Relaxed structures: CoSn2

In CoSn2, one Co atom in 8 was replaced by Fe, Ni or Rh. All runs used one cell of 24 atoms, in which the atoms and the lattice relaxed.

CoSn2 (I4/mcm), relaxed in HSEsol:
{"group": "I4/mcm", "cell": {"a": 6.215, "c": 5.341}, "sites": [["Co", "4a", 0, 0, 0.25], ["Sn", "8h", 0.1677, 0.3323, 0]]}

Fe substituting for Co in CoSn2 (I4/mcm), 1 in 8, relaxed in r2SCAN:
{"group": "I422", "cell": {"a": 8.919, "c": 10.874}, "sites": [["Co", "2b", 0, 0, 0.5], ["Co", "4c", 0, 0.5, 0], ["Co", "4d", 0, 0.5, 0.25], ["Co", "4e", 0, 0, 0.2526], ["Fe", "2a", 0, 0, 0], ["Sn", "16k", 0.0827, 0.2504, 0.3749], ["Sn", "16k", 0.0832, 0.2485, 0.8755]]}

Fe substituting for Co in CoSn2 (I4/mcm), 1 in 8, relaxed in PBEsol:
{"group": "I422", "cell": {"a": 8.873, "c": 10.807}, "sites": [["Co", "2b", 0, 0, 0.5], ["Co", "4c", 0, 0.5, 0], ["Co", "4d", 0, 0.5, 0.25], ["Co", "4e", 0, 0, 0.2521], ["Fe", "2a", 0, 0, 0], ["Sn", "16k", 0.0834, 0.2503, 0.3749], ["Sn", "16k", 0.0837, 0.2488, 0.8755]]}

Fe substituting for Co in CoSn2 (I4/mcm), 1 in 8, relaxed in HSEsol:
{"group": "I422", "cell": {"a": 8.773, "c": 10.725}, "sites": [["Co", "2b", 0, 0, 0.5], ["Co", "4c", 0, 0.5, 0], ["Co", "4d", 0, 0.5, 0.25], ["Co", "4e", 0, 0, 0.253], ["Fe", "2a", 0, 0, 0], ["Sn", "16k", 0.0817, 0.2505, 0.3749], ["Sn", "16k", 0.0819, 0.2483, 0.8755]]}

Fe substituting for Co in CoSn2 (I4/mcm), 1 in 8, relaxed in HSE06:
{"group": "I422", "cell": {"a": 8.859, "c": 10.825}, "sites": [["Co", "2b", 0, 0, 0.5], ["Co", "4c", 0, 0.5, 0], ["Co", "4d", 0, 0.5, 0.25], ["Co", "4e", 0, 0, 0.2534], ["Fe", "2a", 0, 0, 0], ["Sn", "16k", 0.0817, 0.2506, 0.375], ["Sn", "16k", 0.0819, 0.2482, 0.8755]]}

Ni substituting for Co in CoSn2 (I4/mcm), 1 in 8, relaxed in r2SCAN:
{"group": "I422", "cell": {"a": 8.928, "c": 10.893}, "sites": [["Co", "2b", 0, 0, 0.5], ["Co", "4c", 0, 0.5, 0], ["Co", "4d", 0, 0.5, 0.25], ["Co", "4e", 0, 0, 0.2462], ["Ni", "2a", 0, 0, 0], ["Sn", "16k", 0.0834, 0.2529, 0.8738], ["Sn", "16k", 0.0836, 0.2494, 0.3749]]}

Ni substituting for Co in CoSn2 (I4/mcm), 1 in 8, relaxed in PBEsol:
{"group": "I422", "cell": {"a": 8.882, "c": 10.838}, "sites": [["Co", "2b", 0, 0, 0.5], ["Co", "4c", 0, 0.5, 0], ["Co", "4d", 0, 0.5, 0.25], ["Co", "4e", 0, 0, 0.2464], ["Ni", "2a", 0, 0, 0], ["Sn", "16k", 0.0839, 0.2527, 0.874], ["Sn", "16k", 0.084, 0.2494, 0.3749]]}

Ni substituting for Co in CoSn2 (I4/mcm), 1 in 8, relaxed in HSEsol:
{"group": "I422", "cell": {"a": 8.815, "c": 10.676}, "sites": [["Co", "2b", 0, 0, 0.5], ["Co", "4c", 0, 0.5, 0], ["Co", "4d", 0, 0.5, 0.25], ["Co", "4e", 0, 0, 0.2461], ["Ni", "2a", 0, 0, 0], ["Sn", "16k", 0.0827, 0.2532, 0.8736], ["Sn", "16k", 0.0829, 0.2492, 0.3748]]}

Ni substituting for Co in CoSn2 (I4/mcm), 1 in 8, relaxed in HSE06:
{"group": "I422", "cell": {"a": 8.908, "c": 10.766}, "sites": [["Co", "2b", 0, 0, 0.5], ["Co", "4c", 0, 0.5, 0], ["Co", "4d", 0, 0.5, 0.25], ["Co", "4e", 0, 0, 0.2459], ["Ni", "2a", 0, 0, 0], ["Sn", "16k", 0.0827, 0.2534, 0.8734], ["Sn", "16k", 0.0829, 0.2491, 0.3748]]}

Rh substituting for Co in CoSn2 (I4/mcm), 1 in 8, relaxed in r2SCAN:
{"group": "I422", "cell": {"a": 8.947, "c": 10.936}, "sites": [["Co", "2b", 0, 0, 0.5], ["Co", "4c", 0, 0.5, 0], ["Co", "4d", 0, 0.5, 0.25], ["Co", "4e", 0, 0, 0.2556], ["Rh", "2a", 0, 0, 0], ["Sn", "16k", 0.0831, 0.2534, 0.8722], ["Sn", "16k", 0.0848, 0.2498, 0.376]]}

Rh substituting for Co in CoSn2 (I4/mcm), 1 in 8, relaxed in PBEsol:
{"group": "I422", "cell": {"a": 8.902, "c": 10.873}, "sites": [["Co", "2b", 0, 0, 0.5], ["Co", "4c", 0, 0.5, 0], ["Co", "4d", 0, 0.5, 0.25], ["Co", "4e", 0, 0, 0.2553], ["Rh", "2a", 0, 0, 0], ["Sn", "16k", 0.0837, 0.2533, 0.8724], ["Sn", "16k", 0.0852, 0.2499, 0.376]]}

Rh substituting for Co in CoSn2 (I4/mcm), 1 in 8, relaxed in HSEsol:
{"group": "I422", "cell": {"a": 8.825, "c": 10.739}, "sites": [["Co", "2b", 0, 0, 0.5], ["Co", "4c", 0, 0.5, 0], ["Co", "4d", 0, 0.5, 0.25], ["Co", "4e", 0, 0, 0.2555], ["Rh", "2a", 0, 0, 0], ["Sn", "16k", 0.0825, 0.2538, 0.8724], ["Sn", "16k", 0.0839, 0.2496, 0.3758]]}

Rh substituting for Co in CoSn2 (I4/mcm), 1 in 8, relaxed in HSE06:
{"group": "I422", "cell": {"a": 8.913, "c": 10.833}, "sites": [["Co", "2b", 0, 0, 0.5], ["Co", "4c", 0, 0.5, 0], ["Co", "4d", 0, 0.5, 0.25], ["Co", "4e", 0, 0, 0.2557], ["Rh", "2a", 0, 0, 0], ["Sn", "16k", 0.0825, 0.2537, 0.8724], ["Sn", "16k", 0.0839, 0.2495, 0.3758]]}
